Relaxed structures: FeVO4

Shear strain was applied to FeVO4 between [010] and [001]. The strain is the decrease of the right angle between them, in hundredths of a radian. Only the atoms relaxed in the strained cells.

FeVO4 (Cmcm), spin-polarized, relaxed in PBEsol (VASP):
{"group": "Cmcm", "cell": {"a": 5.62, "b": 8.214, "c": 6.102}, "sites": [["Fe", "4b", 0, 0.5, 0], ["O", "8f", 0, 0.2659, 0.0309], ["O", "8g", 0.2388, 0.4776, 0.75], ["V", "4c", 0, 0.143, 0.25]]}

FeVO4 (Cmcm), +0.75% shear strain between [010] and [001], spin-polarized, relaxed in PBEsol (VASP):
{"group": "C2/m", "cell": {"a": 8.215, "b": 5.62, "c": 6.102, "beta": 90.43}, "sites": [["Fe", "2b", 0, 0.5, 0], ["Fe", "2d", 0, 0.5, 0.5], ["O", "4i", 0.2337, 0.5, 0.0309], ["O", "4i", 0.2345, 0.5, 0.4693], ["O", "8j", 0.0224, 0.2612, 0.7496], ["V", "4i", 0.143, 0, 0.7491]]}

FeVO4 (Cmcm), +1.5% shear strain between [010] and [001], spin-polarized, relaxed in PBEsol (VASP):
{"group": "C2/m", "cell": {"a": 8.215, "b": 5.62, "c": 6.102, "beta": 90.86}, "sites": [["Fe", "2b", 0, 0.5, 0], ["Fe", "2d", 0, 0.5, 0.5], ["O", "4i", 0.2332, 0.5, 0.031], ["O", "4i", 0.2349, 0.5, 0.4694], ["O", "8j", 0.0224, 0.2612, 0.7491], ["V", "4i", 0.143, 0, 0.7482]]}

FeVO4 (Cmcm), +2.25% shear strain between [010] and [001], spin-polarized, relaxed in PBEsol (VASP):
{"group": "C2/m", "cell": {"a": 8.215, "b": 5.62, "c": 6.102, "beta": 91.29}, "sites": [["Fe", "2b", 0, 0.5, 0], ["Fe", "2d", 0, 0.5, 0.5], ["O", "4i", 0.2328, 0.5, 0.0311], ["O", "4i", 0.2354, 0.5, 0.4695], ["O", "8j", 0.0224, 0.2612, 0.7486], ["V", "4i", 0.143, 0, 0.7473]]}
